Relaxed structures: Li

Superlattices of Li and Ag were built with (111) interfaces. Each has n planes of Li and then n of Ag, and n was varied. Each stands free: its atoms and lattice relaxed, so the two kinds of layer share one in-plane lattice. The two pure crystals are given unstrained, in the same structure.

Li (Fm-3m), relaxed in r2SCAN+D4 (VASP):
{"group": "Fm-3m", "cell": {"a": 4.314}, "sites": [["Li", "4a", 0, 0, 0]]}

LiAg (R-3m), 1 + 1 superlattice, relaxed in PBEsol (VASP):
{"group": "R-3m", "cell": {"a": 2.85, "c": 13.417}, "sites": [["Ag", "3a", 0, 0, 0], ["Li", "3b", 0, 0, 0.5]]}

LiAg (R-3m), 1 + 1 superlattice, relaxed in PBE (ABINIT):
{"group": "R-3m", "cell": {"a": 2.938, "c": 13.405}, "sites": [["Ag", "3a", 0, 0, 0], ["Li", "3b", 0, 0, 0.5]]}

LiAg (R-3m), 1 + 1 superlattice, relaxed in r2SCAN+D4 (VASP):
{"group": "R-3m", "cell": {"a": 2.875, "c": 13.351}, "sites": [["Ag", "3a", 0, 0, 0], ["Li", "3b", 0, 0, 0.5]]}

LiAg (R-3m), 2 + 2 superlattice, relaxed in PBEsol (VASP):
{"group": "R-3m", "cell": {"a": 2.852, "c": 28.212}, "sites": [["Ag", "6c", 0, 0, 0.1238], ["Li", "6c", 0, 0, 0.3794]]}

LiAg (P-3m1), 3 + 3 superlattice, relaxed in PBEsol (VASP):
{"group": "P-3m1", "cell": {"a": 2.887, "c": 14.11}, "sites": [["Ag", "1a", 0, 0, 0], ["Ag", "2d", "1/3", "2/3", 0.1657], ["Li", "1b", 0, 0, 0.5], ["Li", "2d", "1/3", "2/3", 0.6814]]}
